Relaxed structures from a DFT study of interstitial Mn in GaN (P63mc)

They can include metastable forms and reference structures, such as a clean host or a free molecule. Learned potentials proposed many of the starting structures, and made any amorphous part.

A periodic cell (Ga36MnN36, charge +3, atomic moments summing to 3.8 μB), relaxed in r2SCAN:
73
Lattice="9.5516 0 0 4.7758 8.2719 0 0 0 10.3689" pbc="T T T"
Ga 3.183 1.831 0.023
Ga 6.347 1.841 0.009
Ga 4.772 4.557 0.004
Ga 7.952 4.59 0
Mn 0.032 0.016 1.057
N 9.548 1.831 1.924
N 7.958 4.598 1.942
N 11.166 4.605 1.943
N 6.337 7.366 1.92
N 9.57 7.367 1.943
N 12.856 7.418 1.901
N 3.203 1.847 1.964
N 6.349 1.85 1.955
N 4.779 4.568 1.951
Ga 4.778 0.93 2.623
Ga 3.194 3.672 2.62
Ga 6.369 3.675 2.611
Ga 9.556 3.72 2.604
Ga 7.998 6.417 2.602
Ga 11.13 6.425 2.598
Ga 1.698 0.992 2.717
Ga 7.864 1.017 2.716
Ga 4.806 6.295 2.719
N 6.371 3.676 4.547
N 9.562 3.679 4.533
N 7.964 6.445 4.529
N 11.171 6.45 4.519
N 1.598 0.924 4.602
N 4.778 0.934 4.558
N 7.962 0.933 4.602
N 3.196 3.669 4.556
N 4.789 6.425 4.604
Ga 3.2 1.847 5.234
Ga 6.352 1.855 5.223
Ga 9.56 1.859 5.216
Ga 4.783 4.567 5.22
Ga 7.957 4.596 5.161
Ga 11.165 4.599 5.161
Ga 6.388 7.352 5.215
Ga 9.564 7.37 5.161
Ga 12.743 7.358 5.208
N 7.947 4.586 7.102
N 11.154 4.59 7.103
N 9.555 7.357 7.102
N 3.168 1.823 7.185
N 6.357 1.834 7.166
N 9.548 1.845 7.17
N 4.772 4.574 7.16
N 6.373 7.341 7.168
N 12.734 7.347 7.159
Ga 7.949 0.92 7.746
Ga 9.552 3.714 7.705
Ga 4.774 6.409 7.738
Ga 7.994 6.41 7.706
Ga 11.119 6.415 7.709
Ga 1.575 0.905 7.772
Ga 4.769 0.907 7.782
Ga 3.174 3.669 7.781
Ga 6.371 3.672 7.78
N 4.764 0.913 9.738
N 3.172 3.658 9.738
N 6.378 3.672 9.736
N 9.557 3.785 9.666
N 4.782 6.421 9.734
N 8.055 6.383 9.668
N 11.085 6.396 9.674
N 1.52 0.872 9.83
N 7.977 0.909 9.754
Ga 9.516 2.04 10.192
Ga 6.513 7.21 10.181
Ga 12.621 7.266 10.155
Ga 11.163 4.597 10.366
Ga 9.564 7.365 10.364

A periodic cell (Ga36MnN36, charge +1, atomic moments summing to 3.7 μB), relaxed in r2SCAN:
73
Lattice="9.5516 0 0 4.7758 8.2719 0 0 0 10.3689" pbc="T T T"
Mn 14.316 8.258 1.487
N 3.2 1.841 1.944
N 6.336 1.841 1.946
N 9.545 1.894 1.928
N 4.768 4.557 1.946
N 7.948 4.583 1.942
N 11.137 4.581 1.94
N 6.418 7.309 1.929
N 9.54 7.345 1.94
N 12.66 7.302 1.918
Ga 4.767 0.904 2.59
Ga 3.171 3.667 2.59
Ga 6.363 3.667 2.592
Ga 9.542 3.704 2.591
Ga 7.983 6.403 2.592
Ga 11.097 6.401 2.591
Ga 1.705 0.977 2.722
Ga 7.829 0.972 2.725
Ga 4.761 6.283 2.727
N 4.772 0.914 4.535
N 3.181 3.669 4.536
N 6.363 3.669 4.538
N 9.547 3.671 4.535
N 7.956 6.427 4.536
N 11.138 6.427 4.535
N 1.606 0.923 4.612
N 7.936 0.922 4.614
N 4.77 6.405 4.615
Ga 3.208 1.848 5.212
Ga 6.335 1.848 5.215
Ga 9.547 1.847 5.198
Ga 4.771 4.555 5.214
Ga 7.952 4.588 5.178
Ga 11.144 4.587 5.175
Ga 6.376 7.339 5.199
Ga 12.717 7.339 5.201
Ga 9.547 7.352 5.176
N 3.19 1.837 7.142
N 6.346 1.837 7.145
N 9.543 1.834 7.137
N 4.768 4.57 7.144
N 7.946 4.583 7.122
N 11.141 4.58 7.119
N 6.363 7.34 7.138
N 12.719 7.339 7.14
N 9.542 7.351 7.119
Ga 1.595 0.917 7.739
Ga 7.941 0.916 7.742
Ga 9.544 3.681 7.747
Ga 4.766 6.412 7.741
Ga 7.964 6.418 7.747
Ga 11.119 6.415 7.745
Ga 4.768 0.908 7.785
Ga 3.174 3.668 7.785
Ga 6.361 3.669 7.787
N 1.615 0.928 9.684
N 4.774 0.912 9.734
N 7.936 0.924 9.69
N 3.18 3.673 9.734
N 6.366 3.671 9.736
N 9.547 3.705 9.695
N 4.771 6.404 9.69
N 7.986 6.41 9.695
N 11.104 6.407 9.691
Ga 9.553 1.887 10.24
Ga 6.413 7.323 10.238
Ga 12.677 7.315 10.234
Ga 3.186 1.836 10.356
Ga 6.363 1.834 10.358
Ga 4.773 4.587 10.358
Ga 7.954 4.589 10.361
Ga 11.142 4.588 10.359
Ga 9.547 7.351 10.359

A periodic cell (Ga36MnN36, charge -1), relaxed in r2SCAN:
73
Lattice="9.5516 0 0 4.7758 8.2719 0 0 0 10.3689" pbc="T T T"
Ga 3.17 1.816 0.02
Ga 6.401 1.814 0.02
Ga 4.783 4.566 0.017
Ga 7.962 4.615 0.01
Ga 11.153 4.611 0.006
Ga 9.556 7.346 0.012
Mn 9.551 0.398 1.643
N 9.452 2.128 1.694
N 6.394 7.236 1.943
N 12.715 7.24 1.949
N 3.223 1.825 1.98
N 6.33 1.826 1.98
N 4.774 4.561 1.969
N 7.944 4.617 1.962
N 11.152 4.596 1.96
N 9.555 7.34 1.968
Ga 4.777 0.899 2.612
Ga 3.179 3.664 2.593
Ga 6.375 3.669 2.59
Ga 9.542 3.741 2.595
Ga 7.967 6.423 2.605
Ga 11.138 6.413 2.6
Ga 4.783 6.38 2.658
Ga 1.761 0.888 2.79
Ga 7.785 0.889 2.789
N 3.19 3.664 4.547
N 6.374 3.664 4.546
N 4.784 0.904 4.564
N 9.556 3.668 4.552
N 4.784 6.407 4.591
N 7.977 6.418 4.561
N 11.14 6.417 4.556
N 1.66 0.908 4.704
N 7.907 0.911 4.698
Ga 9.559 1.822 5.171
Ga 3.238 1.852 5.248
Ga 6.329 1.855 5.25
Ga 4.782 4.566 5.198
Ga 7.959 4.584 5.192
Ga 11.154 4.583 5.191
Ga 6.387 7.316 5.211
Ga 9.559 7.341 5.212
Ga 12.732 7.315 5.207
N 9.553 1.839 7.128
N 4.779 4.548 7.129
N 7.943 4.595 7.135
N 11.163 4.594 7.134
N 6.369 7.322 7.14
N 12.738 7.319 7.136
N 3.216 1.843 7.168
N 6.34 1.843 7.17
N 9.554 7.346 7.162
Ga 1.612 0.904 7.72
Ga 7.944 0.901 7.718
Ga 9.552 3.695 7.732
Ga 4.778 6.385 7.748
Ga 4.778 0.908 7.832
Ga 3.187 3.668 7.816
Ga 6.369 3.668 7.817
Ga 7.956 6.427 7.811
Ga 11.15 6.426 7.808
N 1.636 0.933 9.637
N 7.932 0.927 9.634
N 4.782 6.328 9.65
N 9.557 3.764 9.653
N 7.942 6.458 9.747
N 11.17 6.454 9.746
N 4.784 0.917 9.772
N 3.182 3.658 9.761
N 6.384 3.657 9.762
Ga 9.558 1.898 10.147
Ga 6.276 7.373 10.36
Ga 12.835 7.364 10.352

A periodic cell (Ga36MnN36, charge -1, atomic moments summing to 3.5 μB), relaxed in r2SCAN:
73
Lattice="9.5516 0 0 4.7758 8.2719 0 0 0 10.3689" pbc="T T T"
Mn 0.246 0.141 1.629
N 9.285 1.984 1.818
N 6.361 7.046 1.826
N 6.315 1.844 1.942
N 3.259 1.877 1.95
N 4.756 4.541 1.943
N 7.958 4.592 1.941
N 11.141 4.588 1.939
N 12.705 7.332 1.924
N 9.546 7.35 1.939
Ga 4.785 0.906 2.595
Ga 3.179 3.684 2.595
Ga 6.37 3.674 2.572
Ga 9.536 3.694 2.574
Ga 7.97 6.407 2.575
Ga 11.124 6.419 2.576
Ga 7.831 0.961 2.679
Ga 4.749 6.295 2.679
Ga 1.8 1.041 2.809
N 4.793 0.921 4.544
N 3.196 3.686 4.544
N 6.373 3.677 4.527
N 9.561 3.675 4.529
N 7.965 6.439 4.53
N 11.146 6.433 4.526
N 7.949 0.929 4.594
N 4.781 6.415 4.593
N 1.663 0.957 4.701
Ga 9.559 1.849 5.19
Ga 3.259 1.878 5.249
Ga 6.362 1.856 5.205
Ga 4.791 4.576 5.205
Ga 7.964 4.596 5.16
Ga 11.151 4.596 5.172
Ga 6.382 7.348 5.19
Ga 12.732 7.348 5.178
Ga 9.558 7.356 5.173
N 6.36 1.847 7.139
N 9.55 1.842 7.133
N 4.782 4.579 7.138
N 7.957 4.591 7.106
N 11.155 4.593 7.118
N 6.373 7.344 7.133
N 12.729 7.346 7.115
N 9.557 7.359 7.119
N 3.219 1.856 7.167
Ga 1.611 0.925 7.724
Ga 7.95 0.913 7.734
Ga 9.553 3.689 7.742
Ga 4.768 6.423 7.735
Ga 7.974 6.423 7.743
Ga 4.788 0.915 7.796
Ga 3.189 3.684 7.797
Ga 6.375 3.677 7.786
Ga 11.14 6.428 7.757
N 1.626 0.935 9.659
N 4.781 0.916 9.737
N 7.929 0.911 9.665
N 3.185 3.677 9.738
N 6.372 3.677 9.733
N 9.555 3.712 9.678
N 4.756 6.408 9.666
N 7.994 6.415 9.679
N 11.131 6.425 9.703
Ga 9.531 1.875 10.233
Ga 6.391 7.312 10.238
Ga 12.721 7.342 10.305
Ga 3.184 1.835 10.364
Ga 6.374 1.835 10.364
Ga 4.777 4.598 10.365
Ga 7.965 4.596 10.367
Ga 11.145 4.595 10.356
Ga 9.554 7.351 10.356

A periodic cell (Ga36MnN36, charge +5), relaxed in r2SCAN:
73
Lattice="9.5516 0 0 4.7758 8.2719 0 0 0 10.3689" pbc="T T T"
Ga 3.192 1.826 0.038
Ga 6.37 1.827 0.036
Ga 4.782 4.523 0.003
Mn 9.555 0.487 1.012
N 4.778 4.602 1.945
N 7.943 4.621 1.94
N 11.162 4.615 1.936
N 9.552 7.388 1.937
N 6.213 7.492 1.872
N 12.888 7.483 1.867
N 9.555 1.8 1.985
N 3.203 1.868 1.974
N 6.35 1.869 1.972
Ga 4.776 0.939 2.634
Ga 3.204 3.7 2.62
Ga 6.35 3.701 2.62
Ga 9.549 3.837 2.642
Ga 11.107 6.445 2.587
Ga 7.989 6.451 2.583
Ga 4.777 6.372 2.66
Ga 1.81 0.918 2.784
Ga 7.737 0.911 2.784
N 3.195 3.678 4.547
N 6.363 3.679 4.548
N 7.943 6.474 4.502
N 11.164 6.471 4.504
N 1.589 0.934 4.646
N 4.779 0.94 4.565
N 7.966 0.934 4.645
N 9.553 3.695 4.554
N 4.78 6.428 4.569
Ga 7.924 4.625 5.146
Ga 11.185 4.622 5.148
Ga 3.22 1.875 5.236
Ga 6.338 1.876 5.238
Ga 9.554 1.883 5.235
Ga 4.779 4.581 5.208
Ga 6.359 7.33 5.212
Ga 12.75 7.33 5.211
Ga 9.555 7.378 5.17
N 4.774 4.56 7.149
N 7.915 4.623 7.08
N 11.182 4.619 7.081
N 9.551 7.353 7.116
N 3.185 1.828 7.183
N 6.363 1.831 7.187
N 6.36 7.322 7.159
N 12.745 7.322 7.159
N 9.55 1.87 7.29
Ga 9.547 3.863 7.638
Ga 1.643 0.859 7.683
Ga 7.907 0.86 7.682
Ga 7.98 6.429 7.742
Ga 11.124 6.428 7.741
Ga 4.775 0.902 7.798
Ga 3.18 3.675 7.784
Ga 6.368 3.677 7.786
Ga 4.776 6.378 7.757
Ga 9.556 2.02 9.495
N 9.554 3.833 9.623
N 4.781 0.911 9.75
N 3.165 3.637 9.735
N 6.399 3.638 9.737
N 4.785 6.375 9.724
N 8.011 6.404 9.7
N 11.108 6.407 9.699
N 1.483 0.864 9.897
N 8.082 0.862 9.899
Ga 6.438 7.195 10.251
Ga 12.681 7.193 10.25
Ga 7.953 4.585 10.362
Ga 11.16 4.584 10.354
Ga 9.559 7.356 10.359

A periodic cell (Ga36MnN36, charge +5, atomic moments summing to 2 μB), relaxed in r2SCAN:
73
Lattice="9.5516 0 0 4.7758 8.2719 0 0 0 10.3689" pbc="T T T"
Ga 3.214 1.854 0.023
Ga 6.357 1.852 0.023
Ga 4.783 4.581 0.025
Mn 4.773 8.255 1.002
N 9.557 1.698 1.884
N 7.951 4.584 1.941
N 11.157 4.582 1.938
N 6.26 7.419 1.887
N 9.552 7.366 1.937
N 12.844 7.411 1.882
N 3.205 1.847 1.96
N 6.351 1.848 1.961
N 4.779 4.57 1.962
Ga 4.777 0.931 2.619
Ga 3.197 3.666 2.62
Ga 6.359 3.667 2.622
Ga 9.553 3.712 2.594
Ga 8.001 6.407 2.595
Ga 11.099 6.404 2.599
Ga 1.714 0.984 2.72
Ga 7.841 0.984 2.722
Ga 4.778 6.291 2.726
N 9.559 3.658 4.514
N 7.948 6.447 4.516
N 11.166 6.446 4.518
N 1.605 0.926 4.603
N 4.784 0.936 4.555
N 7.963 0.924 4.605
N 3.204 3.675 4.556
N 6.362 3.673 4.56
N 4.783 6.434 4.607
Ga 9.562 1.848 5.22
Ga 3.214 1.856 5.232
Ga 6.363 1.853 5.236
Ga 4.785 4.585 5.237
Ga 7.96 4.596 5.152
Ga 11.167 4.595 5.153
Ga 6.382 7.357 5.221
Ga 9.563 7.374 5.153
Ga 12.738 7.354 5.222
N 7.954 4.588 7.088
N 11.153 4.587 7.09
N 9.552 7.361 7.089
N 3.186 1.837 7.176
N 6.374 1.836 7.18
N 9.554 1.843 7.171
N 4.779 4.601 7.182
N 6.377 7.348 7.174
N 12.73 7.346 7.177
Ga 9.549 3.708 7.707
Ga 7.992 6.408 7.705
Ga 11.103 6.406 7.702
Ga 1.592 0.916 7.762
Ga 4.771 0.905 7.789
Ga 7.959 0.913 7.765
Ga 3.174 3.673 7.79
Ga 6.369 3.673 7.793
Ga 4.774 6.434 7.765
N 4.784 0.916 9.736
N 3.187 3.682 9.737
N 6.377 3.681 9.739
N 9.555 3.782 9.663
N 8.059 6.377 9.662
N 11.055 6.379 9.659
N 1.559 0.896 9.797
N 8.014 0.891 9.805
N 4.782 6.501 9.815
Ga 9.563 2.037 10.167
Ga 6.556 7.261 10.163
Ga 12.56 7.255 10.154
Ga 7.954 4.589 10.368
Ga 11.163 4.59 10.363
Ga 9.559 7.369 10.361

A periodic cell (Ga36MnN36, atomic moments summing to 2.8 μB), relaxed in r2SCAN:
73
Lattice="9.5516 0 0 4.7758 8.2719 0 0 0 10.3689" pbc="T T T"
Ga 4.775 4.595 0
Mn 9.304 0.145 1.625
N 9.802 1.973 1.83
N 12.715 7.073 1.842
N 3.232 1.838 1.944
N 4.794 4.55 1.949
N 7.963 4.574 1.945
N 11.145 4.584 1.943
N 6.403 7.326 1.929
N 9.55 7.34 1.944
N 6.292 1.861 1.954
Ga 4.76 0.898 2.595
Ga 3.183 3.67 2.575
Ga 6.368 3.674 2.596
Ga 9.568 3.685 2.574
Ga 7.975 6.405 2.579
Ga 11.121 6.394 2.579
Ga 1.716 0.952 2.678
Ga 4.79 6.309 2.686
Ga 7.736 0.993 2.806
N 4.761 0.911 4.544
N 3.183 3.669 4.53
N 6.358 3.674 4.546
N 9.544 3.666 4.53
N 7.959 6.423 4.531
N 11.138 6.428 4.534
N 1.605 0.918 4.593
N 4.773 6.407 4.6
N 7.889 0.942 4.696
Ga 3.192 1.847 5.204
Ga 9.546 1.839 5.186
Ga 4.766 4.568 5.207
Ga 7.954 4.587 5.176
Ga 11.143 4.584 5.162
Ga 6.375 7.34 5.185
Ga 9.546 7.348 5.177
Ga 12.722 7.336 5.197
Ga 6.297 1.866 5.25
N 3.186 1.838 7.138
N 9.546 1.831 7.129
N 4.766 4.571 7.14
N 7.943 4.583 7.122
N 11.141 4.58 7.108
N 6.368 7.335 7.12
N 9.538 7.349 7.122
N 12.722 7.331 7.136
N 6.324 1.847 7.167
Ga 1.596 0.905 7.735
Ga 7.933 0.917 7.725
Ga 9.544 3.678 7.743
Ga 4.777 6.415 7.742
Ga 11.12 6.413 7.746
Ga 4.757 0.906 7.799
Ga 3.173 3.668 7.785
Ga 6.357 3.674 7.802
Ga 7.956 6.418 7.763
N 1.624 0.906 9.666
N 4.773 0.909 9.74
N 7.927 0.93 9.658
N 3.183 3.672 9.734
N 6.366 3.671 9.744
N 9.55 3.705 9.68
N 4.793 6.404 9.675
N 7.971 6.416 9.708
N 11.109 6.409 9.682
Ga 9.574 1.869 10.237
Ga 12.707 7.309 10.24
Ga 6.384 7.339 10.313
Ga 3.18 1.83 10.365
Ga 6.37 1.827 10.365
Ga 7.96 4.587 10.36
Ga 11.141 4.589 10.366
Ga 9.549 7.345 10.36

A periodic cell (Ga36MnN36, charge +2, atomic moments summing to 4.7 μB), relaxed in r2SCAN:
73
Lattice="9.5516 0 0 4.7758 8.2719 0 0 0 10.3689" pbc="T T T"
Ga 3.199 1.845 0
Ga 6.365 1.844 0
Ga 4.781 4.586 0
Ga 7.956 4.592 0.002
Ga 11.157 4.594 0.001
Ga 9.558 7.363 0
Mn 0.005 0.002 1.156
N 3.208 1.848 1.949
N 6.346 1.85 1.949
N 9.555 1.848 1.948
N 4.779 4.565 1.949
N 7.958 4.59 1.946
N 11.15 4.591 1.946
N 6.38 7.345 1.948
N 12.729 7.344 1.948
N 9.554 7.355 1.946
Ga 4.777 0.917 2.604
Ga 3.186 3.673 2.604
Ga 6.37 3.674 2.606
Ga 9.554 3.703 2.601
Ga 7.988 6.416 2.602
Ga 11.12 6.416 2.602
Ga 1.709 0.982 2.709
Ga 7.845 0.983 2.708
Ga 4.778 6.298 2.707
N 4.783 0.925 4.545
N 3.195 3.676 4.546
N 6.371 3.676 4.547
N 9.558 3.675 4.538
N 7.964 6.437 4.538
N 11.153 6.437 4.538
N 1.606 0.925 4.599
N 7.958 0.926 4.598
N 4.783 6.426 4.598
Ga 3.212 1.852 5.215
Ga 6.353 1.852 5.216
Ga 9.558 1.854 5.204
Ga 4.782 4.573 5.216
Ga 7.961 4.594 5.169
Ga 11.156 4.594 5.169
Ga 6.386 7.347 5.204
Ga 12.732 7.348 5.203
Ga 9.558 7.362 5.17
N 7.953 4.588 7.112
N 11.153 4.588 7.112
N 9.553 7.36 7.112
N 3.192 1.839 7.154
N 6.363 1.839 7.156
N 9.553 1.843 7.152
N 4.777 4.585 7.156
N 6.375 7.346 7.152
N 12.733 7.348 7.152
Ga 1.6 0.921 7.747
Ga 7.955 0.921 7.748
Ga 9.553 3.703 7.72
Ga 4.777 6.424 7.749
Ga 7.985 6.417 7.721
Ga 11.122 6.418 7.721
Ga 4.777 0.913 7.781
Ga 3.182 3.676 7.781
Ga 6.373 3.676 7.781
N 1.592 0.917 9.729
N 4.782 0.917 9.735
N 7.975 0.917 9.732
N 3.186 3.68 9.734
N 6.376 3.679 9.735
N 9.556 3.76 9.678
N 4.784 6.444 9.733
N 8.034 6.394 9.678
N 11.086 6.398 9.678
Ga 9.56 1.989 10.199
Ga 6.503 7.282 10.203
Ga 12.616 7.282 10.205

A periodic cell (Ga36MnN36, charge +4, atomic moments summing to 2.9 μB), relaxed in r2SCAN:
73
Lattice="9.5516 0 0 4.7758 8.2719 0 0 0 10.3689" pbc="T T T"
Ga 3.21 1.852 0.019
Ga 6.355 1.852 0.02
Ga 4.783 4.576 0.02
Mn 4.781 8.259 1.017
N 9.559 1.7 1.886
N 7.952 4.586 1.941
N 11.159 4.583 1.938
N 6.261 7.42 1.888
N 9.554 7.367 1.937
N 12.846 7.412 1.884
N 3.206 1.847 1.96
N 6.352 1.849 1.961
N 4.78 4.57 1.96
Ga 4.778 0.932 2.627
Ga 3.199 3.667 2.628
Ga 6.361 3.669 2.63
Ga 9.553 3.719 2.602
Ga 8.005 6.405 2.602
Ga 11.099 6.403 2.605
Ga 1.716 0.987 2.727
Ga 7.841 0.986 2.728
Ga 4.778 6.289 2.73
N 9.558 3.659 4.517
N 7.949 6.446 4.518
N 11.164 6.444 4.52
N 1.602 0.924 4.606
N 4.782 0.935 4.558
N 7.961 0.923 4.607
N 3.201 3.673 4.559
N 6.363 3.673 4.561
N 4.781 6.43 4.608
Ga 9.558 1.847 5.221
Ga 3.209 1.853 5.234
Ga 6.354 1.852 5.236
Ga 4.782 4.575 5.237
Ga 7.952 4.589 5.156
Ga 11.165 4.588 5.156
Ga 6.379 7.353 5.221
Ga 9.557 7.374 5.156
Ga 12.735 7.352 5.223
N 7.953 4.588 7.095
N 11.154 4.587 7.095
N 9.552 7.362 7.095
N 3.186 1.837 7.18
N 6.37 1.837 7.183
N 9.553 1.845 7.176
N 4.777 4.596 7.184
N 6.377 7.347 7.177
N 12.73 7.347 7.179
Ga 1.597 0.92 7.747
Ga 9.553 3.718 7.701
Ga 4.778 6.43 7.749
Ga 8 6.409 7.698
Ga 11.107 6.409 7.698
Ga 4.777 0.91 7.782
Ga 7.959 0.92 7.75
Ga 3.179 3.679 7.782
Ga 6.376 3.679 7.783
N 4.783 0.916 9.739
N 3.187 3.681 9.739
N 6.378 3.681 9.74
N 9.556 3.782 9.668
N 8.059 6.378 9.665
N 11.06 6.382 9.664
N 1.557 0.896 9.795
N 8.01 0.894 9.8
N 4.781 6.494 9.807
Ga 6.547 7.26 10.14
Ga 12.569 7.259 10.147
Ga 9.558 2.031 10.151
Ga 7.952 4.588 10.366
Ga 11.163 4.589 10.361
Ga 9.558 7.37 10.359

A periodic cell (Ga36MnN36, charge +4, atomic moments summing to 2.9 μB), relaxed in r2SCAN:
73
Lattice="9.5516 0 0 4.7758 8.2719 0 0 0 10.3689" pbc="T T T"
Ga 3.203 1.862 0.026
Ga 6.348 1.86 0.03
Ga 9.552 1.854 0.017
Ga 4.776 4.586 0.042
Ga 6.375 7.365 0.017
Ga 12.727 7.361 0.025
N 7.948 4.596 1.898
N 11.145 4.593 1.896
N 9.543 7.374 1.893
N 6.365 1.849 1.98
N 3.183 1.852 1.973
N 9.548 1.851 1.97
N 4.773 4.617 1.995
N 6.372 7.36 1.975
N 12.72 7.358 1.989
Ga 1.595 0.936 2.545
Ga 9.546 3.719 2.506
Ga 7.992 6.418 2.495
Ga 11.092 6.416 2.489
Ga 4.772 0.924 2.577
Ga 7.955 0.936 2.553
Ga 3.174 3.692 2.582
Ga 6.37 3.69 2.584
Ga 4.776 6.454 2.553
N 4.78 0.928 4.536
N 3.187 3.706 4.539
N 6.37 3.696 4.542
N 9.55 3.776 4.471
N 8.053 6.383 4.462
N 11.036 6.38 4.455
N 1.572 0.917 4.575
N 8.008 0.905 4.604
N 4.77 6.545 4.66
Ga 12.523 7.28 4.927
Ga 9.57 2.031 4.991
Ga 6.568 7.296 4.953
Ga 3.212 1.874 5.187
Ga 6.348 1.866 5.194
Ga 4.781 4.592 5.205
Ga 7.95 4.593 5.166
Ga 11.152 4.592 5.162
Ga 9.546 7.381 5.155
Mn 4.755 8.213 6.154
N 9.55 1.7 7.051
N 3.195 1.852 7.128
N 6.348 1.853 7.132
N 4.774 4.574 7.138
N 7.947 4.589 7.11
N 11.149 4.586 7.108
N 6.258 7.42 7.056
N 9.546 7.37 7.103
N 12.83 7.409 7.054
Ga 4.77 0.938 7.79
Ga 3.189 3.671 7.797
Ga 6.357 3.672 7.801
Ga 9.545 3.711 7.77
Ga 7.996 6.406 7.772
Ga 11.092 6.406 7.775
Ga 1.694 0.988 7.883
Ga 7.845 0.992 7.892
Ga 4.772 6.291 7.908
N 4.776 0.941 9.722
N 3.196 3.685 9.729
N 6.357 3.683 9.734
N 9.552 3.666 9.686
N 7.942 6.451 9.688
N 11.157 6.451 9.69
N 1.597 0.933 9.768
N 7.955 0.93 9.775
N 4.774 6.441 9.783
Ga 7.949 4.595 10.328
Ga 11.155 4.594 10.327
Ga 9.549 7.383 10.324

A periodic cell (Ga36MnN36, charge +1, atomic moments summing to 3.7 μB), relaxed in r2SCAN:
73
Lattice="9.5516 0 0 4.7758 8.2719 0 0 0 10.3689" pbc="T T T"
Ga 6.354 1.812 0.006
Ga 9.5 1.847 0.011
Ga 7.957 4.524 0.011
Ga 4.782 4.58 0.025
Ga 11.137 4.574 0.006
Ga 12.744 7.338 0.022
Ga 3.16 1.978 0.1
Ga 9.679 7.234 0.098
Ga 6.209 7.262 0.256
N 6.342 1.805 1.948
N 3.159 1.828 2.005
N 9.53 1.807 1.959
N 4.76 4.572 1.972
N 7.938 4.566 1.959
N 11.133 4.57 1.954
N 9.547 7.307 2.004
N 12.723 7.321 1.969
N 6.32 7.311 2.121
Ga 1.562 0.914 2.643
Ga 4.761 0.892 2.601
Ga 7.934 0.887 2.597
Ga 6.345 3.643 2.598
Ga 3.169 3.675 2.632
Ga 9.542 3.653 2.585
Ga 7.953 6.386 2.638
Ga 11.152 6.392 2.632
Ga 4.718 6.381 2.681
N 4.771 0.901 4.54
N 7.942 0.892 4.542
N 6.35 3.65 4.542
N 9.555 3.663 4.525
N 1.581 0.914 4.581
N 3.183 3.677 4.565
N 4.769 6.413 4.605
N 7.962 6.405 4.577
N 11.158 6.406 4.563
Ga 3.19 1.838 5.161
Ga 6.361 1.818 5.182
Ga 9.517 1.834 5.152
Ga 7.953 4.546 5.15
Ga 4.776 4.577 5.217
Ga 11.136 4.574 5.201
Ga 6.369 7.339 5.188
Ga 9.569 7.334 5.156
Ga 12.733 7.337 5.216
N 6.357 1.815 7.138
N 9.48 1.848 7.092
N 3.189 1.855 7.104
N 7.948 4.502 7.09
N 9.59 7.322 7.097
N 4.783 4.593 7.164
N 11.135 4.571 7.151
N 12.755 7.332 7.163
N 6.401 7.353 7.16
Ga 1.523 1.007 7.638
Ga 8.022 6.305 7.632
Ga 4.778 0.901 7.714
Ga 7.939 0.894 7.782
Ga 6.352 3.645 7.782
Ga 3.188 3.676 7.779
Ga 9.545 3.656 7.787
Ga 4.806 6.431 7.801
Ga 11.163 6.41 7.777
Mn 7.734 8.116 9.292
N 1.545 1.115 9.642
N 8.135 6.264 9.632
N 7.937 0.895 9.734
N 6.352 3.643 9.735
N 3.198 3.717 9.729
N 9.549 3.657 9.734
N 11.204 6.398 9.728
N 4.731 0.875 9.75
N 4.768 6.41 9.762
